Crystal record: Co3PtSe4S4 (C2/m)

This crystal was built from Co3NiSe8 (C2/m) by replacing 50% of the Se by S in an ordered pattern, then replacing Ni by Pt.

We optimised the atoms and lattice with plane-wave r2SCAN+rVV10 in our DFT code, keeping the symmetry. We then ran the hybrid HSE06 (our DFT code) and MS-PBEl (VASP) on the result. For comparison we relaxed it with rVV10 (our DFT code).

Computing times, on virtual CPUs of a shared AMD EPYC server
Method | k-points | One run
r2SCAN+rVV10 (our DFT code) | 7×7×6 | 1.7 min on 2 CPUs
r2SCAN+rVV10 (VASP) | 7×7×6 | not given
rVV10 (our DFT code) | 7×7×6 | 1.8 min on 1 CPU
MS-PBEl (VASP) | 7×7×6 | not given
r2SCAN+rVV10 (our DFT code, second run) | 7×7×6 | 57 s on 2 CPUs
HSE06 (our DFT code) | 7×7×6 | 78 s on 12 CPUs
PBEsol+DMFT (w2dynamics) | 6×6×6 | not given
One run is the wall time to compute the 12-atom cell from scratch, at fixed geometry with those k-points, plus any analysis of its bands, orbitals and charges, which differs between methods. DMFT's k-points and times are for primitive cells, which can have fewer atoms, and one run covers its bands and all the iterations of its loop.

The properties listed below are for a state with no moment on Co. The formation energy's elemental references include the S8 molecule. HSE06 tends to make a metal's bands too wide and its moments too large, so a GGA is often nearer to measurement. MS-PBEl is a meta-GGA “made simple”, meant for molecules on metals. The density of states is a broadened average over interpolated bands, and can be 20% or more from the value at the Fermi level itself.

{"space_group": "C2/m (No. 12)", "abc_angstrom": [9.785, 6.947, 7.681], "angles": [90, 128.43, 90], "sites": [["Co", "2b", 0, 0.5, 0], ["Co", "4f", 0.25, 0.25, 0.5], ["Pt", "2a", 0, 0, 0], ["Se", "4i", 0.045, 0, 0.3565], ["Se", "4i", 0.5424, 0, 0.3449], ["S", "8j", 0.1983, 0.2616, 0.1716]]}

Property | Method and value
Formation energy (eV/atom) | r2SCAN+rVV10 gives −0.401, rVV10 gives −0.360
Volume per atom (Å³) | r2SCAN+rVV10 gives 17.05, rVV10 gives 18.04
Density of states within 0.4 eV of E_F (states/eV per atom) | r2SCAN+rVV10 gives 0.54, HSE06 gives 0.34, rVV10 gives 0.72, MS-PBEl gives 0.49
Highest phonon at Γ (cm⁻¹) | rVV10 gives 321

It has no band gap in r2SCAN+rVV10, and the states at the Fermi level are mainly Se p and Co d. It has none in HSE06 either. Dynamical mean-field theory (PBEsol+DMFT in w2dynamics; U = 7.3 eV and J = 0.88 eV on Co d; a static U of 3 eV on S p and 3 eV on Se p) describes the paramagnet at 600 K. Such results depend on U and J, and some true Mott insulators stay metals. The paramagnet is a Fermi liquid. It has a mass enhancement of 1.1 and no large unscreened d moment.

At 0 K, rVV10 finds no imaginary vibration at the zone centre.